Relaxed structures: In3NAs2

One point defect at a time was put into In3NAs2: As interstitial; In interstitial. The perfect cell has 24 atoms. Its lattice was held, and the atoms relaxed.

A neutral As interstitial in In3NAs2 (P3m1), 24-atom cell, relaxed in PBEsol (VASP):
25
Lattice="8.0568 0 0 -4.0284 6.9774 0 0 0 10.0858" pbc="T T T"
As 3.779 6.897 0.071
In -1.467 3.125 2.257
In -0.007 6.954 2.478
In 2.269 3.496 2.561
In 4.114 6.767 2.64
As 4.417 2.338 3.397
As -1.862 5.422 3.358
As 1.988 5.792 3.635
As 0.511 2.054 3.883
As 2.107 1.119 5.926
In 4.294 2.591 6.032
In -1.974 5.465 5.989
In 2.008 5.876 6.234
In -0.528 2.625 6.365
N 5.872 1.174 6.706
N 4.098 4.702 6.717
N 0.001 4.765 6.72
N 0.961 1.468 7.267
In 5.886 1.076 8.851
In 4.167 4.684 8.88
In 0.061 4.824 8.866
In 1.634 1.365 9.246
As -1.85 3.42 9.807
As 3.783 0.137 9.964
As 2.068 3.732 10.068

A neutral In interstitial in In3NAs2 (P3m1), 24-atom cell, relaxed in PBEsol (VASP):
25
Lattice="8.0568 0 0 -4.0284 6.9774 0 0 0 10.0858" pbc="T T T"
In 7.505 0.316 2.097
In 3.675 0.058 2.4
In 5.82 3.755 2.398
In 1.951 3.527 2.555
As -2.638 6.167 3.292
As 3.989 2.348 3.528
As -0.211 2.495 3.56
As 1.755 5.915 3.559
In -0.329 4.837 5.108
In -2.527 6.11 5.986
In 3.994 2.347 6.168
In 0.078 2.055 6.275
In 2.284 5.885 6.27
N 6.029 1.172 6.627
N 2.017 1.149 6.705
N 4.038 4.659 6.705
N 0.848 4.161 6.802
In 5.805 1.306 8.772
In 0.207 4.531 8.792
In 2.036 1.142 8.875
In 4.045 4.654 8.875
As 7.874 0.113 9.658
As -1.931 3.589 9.888
As -0.031 6.854 9.893
As 2.129 3.42 10.06
